Relaxed structures: Ti2Cr

Hydrostatic pressure was applied to Ti2Cr. The atoms and the lattice relaxed at each pressure.

Ti2Cr (Cmcm), relaxed in AM05 (VASP):
{"group": "Cmcm", "cell": {"a": 3.04, "b": 12.642, "c": 4.537}, "sites": [["Cr", "4c", 0, 0.4222, 0.75], ["Ti", "4c", 0, 0.0739, 0.75], ["Ti", "4c", 0, 0.2275, 0.25]]}

Ti2Cr (Cmcm), relaxed in vdW-DF3-opt1 (Quantum ESPRESSO):
{"group": "Cmcm", "cell": {"a": 3.046, "b": 12.687, "c": 4.533}, "sites": [["Cr", "4c", 0, 0.4222, 0.75], ["Ti", "4c", 0, 0.0741, 0.75], ["Ti", "4c", 0, 0.2274, 0.25]]}

Ti2Cr (Cmcm), relaxed in HSE12 (our DFT code):
{"group": "Cmcm", "cell": {"a": 3.02, "b": 12.894, "c": 4.645}, "sites": [["Cr", "4c", 0, 0.4239, 0.75], ["Ti", "4c", 0, 0.0718, 0.75], ["Ti", "4c", 0, 0.2224, 0.25]]}

Ti2Cr (Cmcm), relaxed in LDA (CP2K):
{"group": "Cmcm", "cell": {"a": 3.002, "b": 12.437, "c": 4.524}, "sites": [["Cr", "4c", 0, 0.4216, 0.75], ["Ti", "4c", 0, 0.073, 0.75], ["Ti", "4c", 0, 0.2276, 0.25]]}

Ti2Cr (Cmcm), at 2 GPa, relaxed in r2SCAN (our DFT code):
{"group": "Cmcm", "cell": {"a": 3.056, "b": 12.756, "c": 4.57}, "sites": [["Cr", "4c", 0, 0.4227, 0.75], ["Ti", "4c", 0, 0.0736, 0.75], ["Ti", "4c", 0, 0.2264, 0.25]]}

Ti2Cr (Cmcm), at 2 GPa, relaxed in PBEsol (our DFT code):
{"group": "Cmcm", "cell": {"a": 3.031, "b": 12.597, "c": 4.518}, "sites": [["Cr", "4c", 0, 0.4219, 0.75], ["Ti", "4c", 0, 0.0741, 0.75], ["Ti", "4c", 0, 0.2279, 0.25]]}

Ti2Cr (Cmcm), at 2 GPa, relaxed in HSE06 (our DFT code):
{"group": "Cmcm", "cell": {"a": 3.009, "b": 12.821, "c": 4.624}, "sites": [["Cr", "4c", 0, 0.4239, 0.75], ["Ti", "4c", 0, 0.0722, 0.75], ["Ti", "4c", 0, 0.2232, 0.25]]}

Ti2Cr (Cmcm), at 4 GPa, relaxed in r2SCAN (our DFT code):
{"group": "Cmcm", "cell": {"a": 3.045, "b": 12.692, "c": 4.549}, "sites": [["Cr", "4c", 0, 0.4224, 0.75], ["Ti", "4c", 0, 0.0738, 0.75], ["Ti", "4c", 0, 0.2269, 0.25]]}

Ti2Cr (Cmcm), at 4 GPa, relaxed in PBEsol (our DFT code):
{"group": "Cmcm", "cell": {"a": 3.021, "b": 12.536, "c": 4.496}, "sites": [["Cr", "4c", 0, 0.4216, 0.75], ["Ti", "4c", 0, 0.0743, 0.75], ["Ti", "4c", 0, 0.2284, 0.25]]}

Ti2Cr (Cmcm), at 4 GPa, relaxed in HSE06 (our DFT code):
{"group": "Cmcm", "cell": {"a": 2.996, "b": 12.761, "c": 4.606}, "sites": [["Cr", "4c", 0, 0.4238, 0.75], ["Ti", "4c", 0, 0.0723, 0.75], ["Ti", "4c", 0, 0.2236, 0.25]]}

Ti2Cr (Cmcm), at 8 GPa, relaxed in r2SCAN (our DFT code):
{"group": "Cmcm", "cell": {"a": 3.024, "b": 12.57, "c": 4.51}, "sites": [["Cr", "4c", 0, 0.4219, 0.75], ["Ti", "4c", 0, 0.0741, 0.75], ["Ti", "4c", 0, 0.2278, 0.25]]}

Ti2Cr (Cmcm), at 8 GPa, relaxed in PBEsol (our DFT code):
{"group": "Cmcm", "cell": {"a": 3.001, "b": 12.42, "c": 4.456}, "sites": [["Cr", "4c", 0, 0.4208, 0.75], ["Ti", "4c", 0, 0.0746, 0.75], ["Ti", "4c", 0, 0.2295, 0.25]]}

Ti2Cr (Cmcm), at 8 GPa, relaxed in AM05 (VASP):
{"group": "Cmcm", "cell": {"a": 2.998, "b": 12.397, "c": 4.452}, "sites": [["Cr", "4c", 0, 0.4208, 0.75], ["Ti", "4c", 0, 0.0746, 0.75], ["Ti", "4c", 0, 0.2297, 0.25]]}

Ti2Cr (Cmcm), at 8 GPa, relaxed in vdW-DF3-opt1 (Quantum ESPRESSO):
{"group": "Cmcm", "cell": {"a": 3.005, "b": 12.441, "c": 4.451}, "sites": [["Cr", "4c", 0, 0.4208, 0.75], ["Ti", "4c", 0, 0.0748, 0.75], ["Ti", "4c", 0, 0.2296, 0.25]]}

Ti2Cr (Cmcm), at 8 GPa, relaxed in HSE06 (our DFT code):
{"group": "Cmcm", "cell": {"a": 2.974, "b": 12.646, "c": 4.568}, "sites": [["Cr", "4c", 0, 0.4235, 0.75], ["Ti", "4c", 0, 0.0727, 0.75], ["Ti", "4c", 0, 0.2244, 0.25]]}

Ti2Cr (Cmcm), at 8 GPa, relaxed in HSE12 (our DFT code):
{"group": "Cmcm", "cell": {"a": 2.972, "b": 12.65, "c": 4.576}, "sites": [["Cr", "4c", 0, 0.4235, 0.75], ["Ti", "4c", 0, 0.0725, 0.75], ["Ti", "4c", 0, 0.2239, 0.25]]}

Ti2Cr (Cmcm), at 8 GPa, relaxed in LDA (CP2K):
{"group": "Cmcm", "cell": {"a": 2.967, "b": 12.202, "c": 4.444}, "sites": [["Cr", "4c", 0, 0.42, 0.75], ["Ti", "4c", 0, 0.0738, 0.75], ["Ti", "4c", 0, 0.2301, 0.25]]}
